Relaxed structures: SnO

In SnO, every Sn atom was replaced by Mg, Zn, Cd or Pb. Each began in the structure of SnO, and the atoms and the lattice relaxed within its symmetry.

SnO (Pmn21), relaxed in r2SCAN+D3(BJ) (VASP):
{"group": "Pmn2_1", "cell": {"a": 3.297, "b": 5.739, "c": 4.016}, "sites": [["O", "2a", 0, 0.8932, 0.7325], ["Sn", "2a", 0, 0.2303, 0.5175]]}

PbO (Pmn21), relaxed in LDA (GPAW):
{"group": "Pmn2_1", "cell": {"a": 3.431, "b": 5.952, "c": 3.465}, "sites": [["O", "2a", 0, 0.8638, 0.6559], ["Pb", "2a", 0, 0.2328, 0.5941]]}

CdO (Pmn21), held on the lattice of SnO, relaxed in PBE+D3(BJ) (Quantum ESPRESSO) (doubtful):
{"group": "Pmn2_1", "cell": {"a": 3.357, "b": 5.723, "c": 3.858}, "sites": [["Cd", "2a", 0, 0.1948, 0.5713], ["O", "2a", 0, 0.798, 0.6787]]}

CdO (Pmn21), held on the lattice of SnO, relaxed in r2SCAN+D3(BJ) (VASP):
{"group": "Pmn2_1", "cell": {"a": 3.295, "b": 5.732, "c": 4.021}, "sites": [["Cd", "2a", 0, 0.1869, 0.5597], ["O", "2a", 0, 0.8021, 0.6903]]}

CdO (Pmn21), held on the lattice of SnO, relaxed in LDA (CP2K):
{"group": "Pmn2_1", "cell": {"a": 3.298, "b": 5.691, "c": 3.775}, "sites": [["Cd", "2a", 0, 0.1961, 0.5817], ["O", "2a", 0, 0.8008, 0.6683]]}
